Tetragonal Eu3Rh4Si16 from first principles

The starting structure is that of Ba3Rh4Ge16 (I4/mmm), with Ba replaced by Eu, and Ge replaced by Si.

Method
VASP relaxed the atoms and the lattice in PBE+U, with PBE PAW potentials (Si, Rh_pv, Eu), a 520 eV cutoff, Gaussian smearing of 0.1 eV, U = 6 eV on Eu f and 4×4×4 k-points along the computed cell's own vectors. The spins are collinear and spin–orbit coupling is left out, so no moment has an orbital part. An atom's moment is the part within a sphere round it, so the atoms' moments needn't add up to the cell's. In a test, a search of spin orders like the one below ended with antiparallel spins for three in four known antiferromagnets, and with parallel ones for seven in eight ferromagnets.

Computing times, on virtual CPUs of a shared Intel Xeon server
Method | k-points | Work | Runs | Total CPU time
PBE+U (VASP) | 4×4×4 | 1 cell of 23 atoms, relaxed | 7 | 33 h
A total includes any relaxation, mostly from another method's geometry, and further runs for band edges, spin states, other properties or references, whose cells and meshes can differ.

The PBE+U formation energy is against the pure elements, each relaxed by the same method, and has no fitted corrections. In a test on known compounds, such values lay typically 0.05 eV per atom from measured enthalpies, and over 0.18 in one case of ten. It doesn't show whether the crystal is stable against other compounds.

Results
Net spin moment of the 23-atom cell: PBE+U gives 6.83 μB
Formation energy: PBE+U gives −0.396 eV/atom
Volume: PBE+U gives 18.04 Å³ per atom

In PBE+U the state given has antiparallel spins that don't cancel, and no gap or one of under 0.1 eV. Its spins started with sizes of 7 μB on Eu. The crystal was first relaxed from a start with parallel spins, and two other patterns of signs were then tried at that geometry. The lower lay 4 meV per atom of Eu below the first state, so it was relaxed in its turn and is the one given. The first had parallel spins, with a net moment of 20.61 μB for this cell. So small a difference leaves the true order open. The relaxation kept the symmetry of the atoms and their starting spins. Any distortions of under 0.02 Å were then averaged out.

Structure
The crystal is tetragonal, I4/mmm (No. 139), with a = 6.138 Å, c = 22.033 Å. These and the sites are of the conventional cell, and the computed one has 23 atoms.

Element | Site | Position | Spin moment in PBE+U (μB)
Si | 16m | 0.2433, 0.2433, 0.1359 | −0.01
Si | 8j | 0.2202, 1/2, 0 | 0.01
Si | 4e | 0, 0, 0.1997 | −0.01
Si | 4e | 0, 0, 0.3062 | −0.01
Rh | 8g | 0, 1/2, 0.0912 | 0.00
Eu | 4d | 0, 1/2, 1/4 | 6.69
Eu | 2a | 0, 0, 0 | −6.71